Orthorhombic Ta4CN3 from first principles

Ta4CN3 was modelled from WC (P-6m2) by replacing W by Ta, then replacing 75% of the C by N in an ordered pattern.

Method
Structure relaxed by PBEsol in the program VASP. Relaxed separately: the machine-learned potential PET-MAD-S 1.6.

Computing times, on virtual CPUs of a shared server
Method | k-points | One run
PBEsol (VASP) | 9×9×9 | 3.6 min on 1 CPU
PET-MAD-S 1.6 | n/a | under 1 s on 1 CPU
One run is the wall time to compute the 8-atom cell from scratch, at fixed geometry with those k-points, plus any analysis of its bands, orbitals and charges, which differs between methods.

The density of states is a broadened average over interpolated bands, and can be 20% or more from the value at the Fermi level itself. The formation energy's elemental references include diamond-cubic C.

Properties
Property | PBEsol | PET-MAD-S 1.6
Formation energy (eV/atom) | −1.113 | −1.170
Volume per atom (Å³) | 10.79 | 10.94
Bulk modulus (GPa) | n/a | 263
Density of states within 0.4 eV of E_F (states/eV per atom) | 0.34 | n/a

It has no band gap in PBEsol, and the states at the Fermi level are mainly Ta d.

Stability
At 0 K, PET-MAD-S 1.6 finds no imaginary vibration in a supercell of 64 atoms. Its PBEsol energy of mixing from TaC and TaN in the P-6m2 structure is −32 meV/atom.

Structure
data_Ta4CN3
_symmetry_space_group_name_H-M 'Fmm2'
_symmetry_Int_Tables_number 42
_cell_length_a 5.725
_cell_length_b 5.9
_cell_length_c 10.224
_cell_angle_alpha 90
_cell_angle_beta 90
_cell_angle_gamma 90
loop_
_atom_site_label
_atom_site_fract_x
_atom_site_fract_y
_atom_site_fract_z
N1 0 0 0.5832
N2 0 0.2471 0.3328
C1 0 0 0.0847
Ta1 0.25 0.25 0.0004
Ta2 0.2489 0 0.2495